Relaxed structures: Mg4AuSn

One point defect at a time was put into Mg4AuSn: Au interstitial; O interstitial. The perfect cell has 24 atoms. Its lattice was held, and the atoms relaxed.

Mg4AuSn (R-3m), relaxed in r2SCAN:
{"group": "R-3m", "cell": {"a": 4.641, "c": 22.936}, "sites": [["Au", "3a", 0, 0, 0], ["Mg", "6c", 0, 0, 0.1195], ["Mg", "6c", 0, 0, 0.37], ["Sn", "3b", 0, 0, 0.5]]}

Mg4AuSn (R-3m), relaxed in PBEsol:
{"group": "R-3m", "cell": {"a": 4.624, "c": 22.934}, "sites": [["Au", "3a", 0, 0, 0], ["Mg", "6c", 0, 0, 0.1189], ["Mg", "6c", 0, 0, 0.3698], ["Sn", "3b", 0, 0, 0.5]]}

A neutral Au interstitial in Mg4AuSn (R-3m), 24-atom cell, relaxed in r2SCAN:
{"group": "R3m", "cell": {"a": 9.281, "c": 22.936}, "sites": [["Au", "3a", 0, 0, 0.7504], ["Au", "3a", 0, 0, 0.9994], ["Au", "9b", 0.0027, 0.5013, 0.9996], ["Mg", "3a", 0, 0, 0.1166], ["Mg", "3a", 0, 0, 0.3695], ["Mg", "3a", 0, 0, 0.6283], ["Mg", "3a", 0, 0, 0.8815], ["Mg", "9b", 0.0026, 0.5013, 0.6313], ["Mg", "9b", 0.0061, 0.5031, 0.1194], ["Mg", "9b", 0.1672, 0.3345, 0.7023], ["Mg", "9b", 0.1684, 0.3368, 0.2149], ["Sn", "3a", 0, 0, 0.5001], ["Sn", "9b", 0.1683, 0.3367, 0.8343]]}

A neutral Au interstitial in Mg4AuSn (R-3m), 24-atom cell, relaxed in PBEsol:
{"group": "R3m", "cell": {"a": 9.247, "c": 22.934}, "sites": [["Au", "3a", 0, 0, 0.7515], ["Au", "3a", 0, 0, 0.9994], ["Au", "9b", 0.0015, 0.5007, 0.9998], ["Mg", "3a", 0, 0, 0.1163], ["Mg", "3a", 0, 0, 0.3691], ["Mg", "3a", 0, 0, 0.6285], ["Mg", "3a", 0, 0, 0.8821], ["Mg", "9b", 0.0019, 0.5009, 0.6313], ["Mg", "9b", 0.0073, 0.5036, 0.1189], ["Mg", "9b", 0.1674, 0.3348, 0.7021], ["Mg", "9b", 0.1682, 0.3363, 0.2154], ["Sn", "3a", 0, 0, 0.5002], ["Sn", "9b", 0.1679, 0.3359, 0.834]]}

A neutral O interstitial in Mg4AuSn (R-3m), 24-atom cell, relaxed in r2SCAN:
25
Lattice="9.2811 0 0 4.6405 -8.0376 0 -4.6405 2.6792 -7.6452" pbc="T T T"
Au 2.314 -1.343 -7.613
Au 4.592 -5.387 -7.459
Mg -2.367 1.313 -6.958
Mg -0.009 -2.684 -6.832
Mg 4.583 -2.647 -6.717
Mg 2.319 1.274 -6.717
O 6.238 0.923 -5.153
Mg 9.514 -5.648 -4.971
Mg 6.826 -0.993 -4.971
Mg 2.315 -1.343 -4.896
Mg 4.817 -5.256 -4.764
Sn 9.178 -2.739 -3.951
Sn 7.125 -6.699 -3.755
Sn 4.722 -2.537 -3.755
Sn 2.657 -6.503 -3.306
Mg 6.95 -4.025 -2.693
Mg 2.311 -3.739 -2.745
Mg 0.238 -0.148 -2.745
Mg 4.759 0.069 -2.519
Mg 9.199 -2.727 -0.876
Mg 6.978 -6.673 -0.787
Mg 4.671 -2.677 -0.787
Mg 11.501 -6.756 -0.49
Au 11.584 -4.058 -0.053
Au 9.238 0.005 -0.053

A neutral O interstitial in Mg4AuSn (R-3m), 24-atom cell, relaxed in PBEsol:
25
Lattice="9.2471 0 0 4.6236 -8.0082 0 -4.6236 2.6694 -7.6445" pbc="T T T"
Au 2.297 -1.343 -7.613
Au 4.579 -5.364 -7.482
Mg -2.35 1.312 -6.927
Mg -0.012 -2.676 -6.843
Mg 4.568 -2.634 -6.725
Mg 2.315 1.269 -6.725
O 6.207 0.914 -5.114
Mg 9.474 -5.611 -4.967
Mg 6.813 -1.002 -4.967
Mg 2.284 -1.351 -4.907
Mg 4.819 -5.226 -4.803
Sn 9.108 -2.75 -3.959
Sn 7.095 -6.684 -3.759
Sn 4.695 -2.526 -3.759
Sn 2.694 -6.453 -3.304
Mg 6.897 -4.026 -2.674
Mg 2.283 -3.697 -2.727
Mg 0.252 -0.178 -2.727
Mg 4.775 0.088 -2.543
Mg 9.165 -2.717 -0.864
Mg 6.953 -6.66 -0.79
Mg 4.644 -2.661 -0.79
Mg 11.468 -6.726 -0.495
Au 11.539 -4.037 -0.046
Au 9.209 -0.001 -0.046
